Magnetic moments of LiNi6Sn4 (R-3m)

The starting structure is that of LiFe6Ge4 (R-3m), with Fe replaced by Ni, and Ge replaced by Sn.

VASP relaxed the atoms and the lattice in PBE, with PBE PAW potentials (Li_sv, Ni_pv, Sn_d), a 520 eV cutoff, Gaussian smearing of 0.1 eV and 6×6×6 k-points along the computed cell's own vectors. The spins are collinear and spin–orbit coupling is left out, so no moment has an orbital part. An atom's moment is the part within a sphere round it, so the atoms' moments needn't add up to the cell's.

Computing times, on virtual CPUs of a shared Intel Xeon server
Method | k-points | Work | Runs | Total CPU time
PBE (VASP) | 6×6×6 | 1 cell of 11 atoms, relaxed | 6 | 12 h
A total includes any relaxation, mostly from another method's geometry, and further runs for band edges, spin states, other properties or references, whose cells and meshes can differ.

The PBE formation energy is against the pure elements, each relaxed by the same method, and has no fitted corrections. In a test on known compounds, such values lay typically 0.05 eV per atom from measured enthalpies, and over 0.18 in one case of ten. It doesn't show whether the crystal is stable against other compounds.

The crystal is trigonal, R-3m (No. 166, hexagonal axes), with a = 5.267 Å, c = 20.653 Å. These and the sites are of the conventional cell, and the computed one has 11 atoms.

Element | Site | Position | Spin moment in PBE (μB)
Li | 3a | 0, 0, 0 | 0.00
Ni | 18h | 0.0111, 0.5055, 0.1041 | 0.00
Sn | 6c | 0, 0, 0.1287 | 0.00
Sn | 6c | 0, 0, 0.3305 | 0.00

Property | Method and value
Net spin moment of the 11-atom cell | PBE gives 0.00 μB
Formation energy | PBE gives −0.216 eV/atom
Volume | PBE gives 15.03 Å³ per atom

In PBE the state given has no atom with a moment of 0.1 μB or more, and no gap or one of under 0.1 eV. Its spins started with sizes of 1.5 μB on Ni. The crystal was first relaxed from a start with parallel spins, and two other patterns of signs were then tried at that geometry. Both ended with much the same moments as the first. An order that wasn't tried may lie lower. The relaxation kept the symmetry of the atoms and their starting spins. Any distortions of under 0.02 Å were then averaged out.